Relaxed structures: BaMg6Ag4

One point defect at a time was put into BaMg6Ag4: Mg vacancy (11-fold site); Ag-on-Mg antisite (12-fold site). The perfect cell has 33 atoms. Its lattice was held, and the atoms relaxed.

A neutral Mg vacancy (11-fold site) in BaMg6Ag4 (P-6m2), 33-atom cell, relaxed in r2SCAN:
32
Lattice="7.9254 0 4.6112 -3.9627 6.8636 4.6112 -3.9627 -6.8636 4.6112" pbc="T T T"
Ba -3.939 -6.834 4.598
Mg 1.528 -3.649 4.599
Ag -3.861 -2.346 4.611
Ag 3.926 -2.281 4.592
Ba -0.014 -0.035 4.625
Mg -3.937 0.417 4.584
Mg 3.979 0.467 4.627
Mg -2.378 3.184 4.595
Ag -0.024 4.604 4.631
Mg 2.357 3.217 4.661
Ag 1.469 -5.403 6.908
Mg 3.982 -4.035 6.895
Mg -5.465 -1.412 6.904
Mg -2.44 -1.431 6.938
Mg 2.453 -1.425 6.93
Mg 5.488 -1.413 6.875
Ag -5.421 1.44 6.856
Ag -2.512 1.429 6.926
Ag 2.478 1.417 6.921
Ag 5.452 1.428 6.917
Mg -0.01 2.819 6.905
Ag -3.975 3.976 6.864
Ag 3.974 4.009 6.913
Mg -1.535 5.462 6.917
Mg 1.516 5.463 6.928
Ag -1.468 -5.409 6.969
Mg -3.958 -4.047 6.958
Ag 0.005 -2.889 6.977
Mg 1.633 -3.662 9.25
Ba -0.027 0.016 9.222
Mg -4.001 0.502 9.234
Mg 2.355 3.214 9.172

A neutral Mg vacancy (11-fold site) in BaMg6Ag4 (P-6m2), 33-atom cell, relaxed in PBEsol:
32
Lattice="7.8932 0 4.5316 -3.9466 6.8357 4.5316 -3.9466 -6.8357 4.5316" pbc="T T T"
Mg 1.501 -3.628 4.525
Ag -3.838 -2.341 4.532
Ag 3.906 -2.277 4.518
Ba -0.007 -0.024 4.544
Mg -3.92 0.415 4.51
Mg 3.963 0.46 4.546
Mg -2.364 3.174 4.517
Mg 2.348 3.205 4.577
Ag -5.396 1.442 6.745
Ag -1.454 -5.38 6.842
Ag 1.46 -5.382 6.791
Mg -3.93 -4.051 6.825
Mg 3.969 -4.045 6.786
Mg -5.459 -1.394 6.779
Mg -2.406 -1.415 6.809
Mg 2.424 -1.411 6.816
Mg 5.489 -1.407 6.769
Ag -2.502 1.426 6.804
Ag 2.477 1.416 6.803
Ag 5.426 1.424 6.797
Mg -0.013 2.788 6.789
Ag -3.961 3.949 6.753
Ag 3.958 3.983 6.792
Mg -1.549 5.451 6.797
Mg 1.525 5.453 6.806
Ag 0 -2.883 6.85
Mg 2.345 3.2 9.018
Mg 1.627 -3.648 9.084
Ag -3.968 -2.244 9.077
Ba -7.876 0.018 9.051
Ba -0.029 0.017 9.063
Mg -4.001 0.514 9.07

A neutral Ag-on-Mg antisite (12-fold site) in BaMg6Ag4 (P-6m2), 33-atom cell, relaxed in r2SCAN:
33
Lattice="7.9254 0 4.6112 -3.9627 6.8636 4.6112 -3.9627 -6.8636 4.6112" pbc="T T T"
Mg -1.58 -3.65 4.608
Mg 1.58 -3.658 4.623
Ag 3.961 -2.287 4.611
Ba -0.029 0.017 4.611
Mg -3.976 0.445 4.63
Mg 3.958 0.46 4.599
Mg -2.374 3.22 4.593
Mg 2.371 3.194 4.614
Ag 0.009 4.556 4.665
Ag -1.499 -5.417 6.905
Ag 1.475 -5.427 6.917
Mg -4.026 -3.998 6.899
Mg 3.968 -4.034 6.904
Ag -0.022 -2.857 6.928
Ag -5.409 -1.453 6.917
Mg -2.513 -1.378 6.935
Mg 2.44 -1.412 6.88
Mg 5.491 -1.399 6.885
Ag -5.424 1.438 6.92
Ag 2.477 1.421 6.926
Ag 5.423 1.427 6.906
Ag -2.487 1.454 6.927
Mg -0.006 2.808 6.949
Ag -3.955 4.008 6.907
Ag 3.968 3.978 6.913
Mg 1.515 5.444 6.929
Mg -1.519 5.456 6.953
Mg 1.6 -3.64 9.227
Ag 3.984 -2.285 9.169
Ba -7.859 -0.025 9.163
Mg -3.973 0.434 9.218
Mg 2.374 3.205 9.222
Ba 0.055 -0.045 9.282

A neutral Ag-on-Mg antisite (12-fold site) in BaMg6Ag4 (P-6m2), 33-atom cell, relaxed in PBEsol:
33
Lattice="7.8932 0 4.5316 -3.9466 6.8357 4.5316 -3.9466 -6.8357 4.5316" pbc="T T T"
Mg -1.572 -3.636 4.527
Mg 1.573 -3.645 4.542
Ag 3.943 -2.277 4.532
Ba -0.028 0.016 4.532
Mg 3.943 0.46 4.521
Mg -2.362 3.221 4.501
Mg 2.363 3.179 4.536
Mg -3.971 0.435 4.562
Ag 0.013 4.533 4.583
Ag -1.487 -5.393 6.784
Ag 1.455 -5.397 6.797
Mg -4.003 -4.006 6.779
Mg 3.946 -4.038 6.787
Ag -0.02 -2.851 6.811
Ag -5.393 -1.443 6.797
Mg -2.479 -1.366 6.816
Mg 2.412 -1.392 6.764
Mg 5.491 -1.385 6.767
Ag -5.406 1.43 6.8
Ag 2.479 1.422 6.809
Ag 5.392 1.423 6.794
Ag -2.483 1.455 6.801
Mg -0.002 2.773 6.828
Ag -3.939 3.978 6.786
Ag 3.952 3.967 6.794
Mg -1.536 5.443 6.831
Mg 1.523 5.437 6.808
Ag 3.974 -2.278 9.012
Ba -7.824 -0.028 8.998
Mg -3.973 0.423 9.044
Mg 1.594 -3.606 9.082
Ba 0.059 -0.046 9.128
Mg 2.365 3.192 9.063
